Relaxed structures: AlInO3

A uniaxial stress strained AlInO3 along [11-20]. Positive strain is tensile. Indices refer to the conventional cell of the ordered crystal (R3c). The atoms and the rest of the lattice relaxed, so that the only stress is the imposed one.

AlInO3 (R3c), -1.5% uniaxial strain along [11-20], relaxed in LDA:
{"group": "Cc", "cell": {"a": 8.884, "b": 5.023, "c": 5.307, "beta": 123.72}, "sites": [["Al", "4a", 0.3987, 0.2501, 0.9484], ["In", "4a", 0.121, 0.2478, 0.1105], ["O", "4a", 0.1548, 0.354, 0.7314], ["O", "4a", 0.3605, 0.0602, 0.2298], ["O", "4a", 0.465, 0.4551, 0.7299]]}

AlInO3 (R3c), -3% uniaxial strain along [11-20], relaxed in LDA:
{"group": "Cc", "cell": {"a": 8.939, "b": 4.947, "c": 5.322, "beta": 123.63}, "sites": [["Al", "4a", 0.3981, 0.2502, 0.949], ["In", "4a", 0.1213, 0.2456, 0.1092], ["O", "4a", 0.1551, 0.353, 0.7326], ["O", "4a", 0.3607, 0.0601, 0.2295], ["O", "4a", 0.4648, 0.4539, 0.7296]]}

AlInO3 (R3c), -4.5% uniaxial strain along [11-20], relaxed in LDA:
{"group": "Cc", "cell": {"a": 8.998, "b": 4.87, "c": 5.338, "beta": 123.51}, "sites": [["Al", "4a", 0.3973, 0.2504, 0.9496], ["In", "4a", 0.1217, 0.2432, 0.1077], ["O", "4a", 0.1554, 0.3519, 0.7338], ["O", "4a", 0.3609, 0.0605, 0.2296], ["O", "4a", 0.4647, 0.4524, 0.7293]]}

AlInO3 (R3c), -4.5% uniaxial strain along [11-20], other dimensions held, relaxed in LDA:
{"group": "Cc", "cell": {"a": 8.833, "b": 4.87, "c": 5.292, "beta": 123.81}, "sites": [["Al", "4a", 0.3987, 0.2502, 0.9504], ["In", "4a", 0.1227, 0.245, 0.1131], ["O", "4a", 0.1546, 0.35, 0.7312], ["O", "4a", 0.3613, 0.0586, 0.2277], ["O", "4a", 0.4627, 0.4534, 0.7276]]}
